Relaxed structures: NaBa3N

Shear strain was applied to NaBa3N between [0001] and [1-100]. The strain is the decrease of the right angle between them, in hundredths of a radian. Indices refer to the conventional cell of the ordered crystal (P63/mmc). Only the atoms relaxed in the strained cells.

NaBa3N (P63/mmc), +1.5% shear strain between [0001] and [1-100], relaxed in PBEsol (VASP):
{"group": "C2/m", "cell": {"a": 14.441, "b": 8.337, "c": 6.804, "beta": 90.86}, "sites": [["Ba", "4i", 0.1435, 0, 0.2544], ["Ba", "8j", 0.0717, 0.2152, 0.7522], ["N", "2a", 0, 0, 0], ["N", "2c", 0, 0, 0.5], ["Na", "4i", 0.1667, 0.5, 0.2499]]}

NaBa3N (P63/mmc), +3% shear strain between [0001] and [1-100], relaxed in PBEsol (VASP):
{"group": "C2/m", "cell": {"a": 14.442, "b": 8.337, "c": 6.804, "beta": 91.72}, "sites": [["Ba", "4i", 0.1435, 0, 0.259], ["Ba", "8j", 0.0718, 0.2151, 0.7545], ["N", "2a", 0, 0, 0], ["N", "2c", 0, 0, 0.5], ["Na", "4i", 0.1665, 0.5, 0.25]]}

NaBa3N (P63/mmc), +4.5% shear strain between [0001] and [1-100], relaxed in PBEsol (VASP):
{"group": "C2/m", "cell": {"a": 14.444, "b": 8.337, "c": 6.805, "beta": 92.58}, "sites": [["Ba", "4i", 0.1435, 0, 0.2632], ["Ba", "8j", 0.0719, 0.2151, 0.7566], ["N", "2a", 0, 0, 0], ["N", "2c", 0, 0, 0.5], ["Na", "4i", 0.1662, 0.5, 0.2501]]}
